Relaxed structures: RhIrO4

Films of RhIrO4 with (100) faces were cut to different thicknesses. Each has the bulk's composition, and bare surfaces. Indices refer to the conventional cell of the ordered crystal (Cmmm). On the tetragonal axes of the simpler crystal in which Rh and Ir aren't told apart, (100) is of the type {110}. The in-plane lattice was held at the bulk's, and all atoms relaxed.

The (100) surface of RhIrO4 (Cmmm), 6.4 Å film, relaxed in PBE (VASP):
12
Lattice="3.1516 0 0 0 6.4454 0 0 0 18.6798" pbc="T T F"
O 1.576 3.223 6.477
O 0 1.212 7.664
Rh 0 3.223 7.661
O 0 5.234 7.664
Ir 1.576 0 7.841
O 1.576 3.223 8.919
O 1.576 0 9.761
Ir 1.576 3.223 10.839
Rh 0 0 11.019
O 0 2.011 11.016
O 0 4.435 11.016
O 1.576 0 12.203

The (100) surface of RhIrO4 (Cmmm), 9.6 Å film, relaxed in PBE (VASP):
18
Lattice="3.1516 0 0 0 6.4454 0 0 0 21.874" pbc="T T F"
O 1.576 3.223 6.519
O 0 1.211 7.613
O 0 5.234 7.613
Rh 0 3.223 7.695
Ir 1.576 0 7.763
O 1.576 3.223 8.981
O 1.576 0 9.68
Rh 0 0 10.937
O 0 1.991 10.937
Ir 1.576 3.223 10.937
O 0 4.455 10.937
O 1.576 0 12.194
O 1.576 3.223 12.893
Ir 1.576 0 14.111
Rh 0 3.223 14.179
O 0 1.211 14.261
O 0 5.234 14.261
O 1.576 3.223 15.355

The (100) surface of RhIrO4 (Cmmm), 12.8 Å film, relaxed in PBE (VASP):
24
Lattice="3.1516 0 0 0 6.4454 0 0 0 25.0683" pbc="T T F"
O 1.576 3.223 6.499
O 0 1.211 7.632
O 0 5.235 7.632
Rh 0 3.223 7.678
Ir 1.576 0 7.797
O 1.576 3.223 8.951
O 1.576 0 9.721
O 0 1.991 10.91
Ir 1.576 3.223 10.897
O 0 4.454 10.91
Rh 0 0 10.966
O 1.576 0 12.221
O 1.576 3.223 12.848
Rh 0 3.223 14.102
Ir 1.576 0 14.172
O 0 1.231 14.159
O 0 5.214 14.159
O 1.576 3.223 15.347
O 1.576 0 16.117
Ir 1.576 3.223 17.271
Rh 0 0 17.39
O 0 2.012 17.437
O 0 4.434 17.437
O 1.576 0 18.569
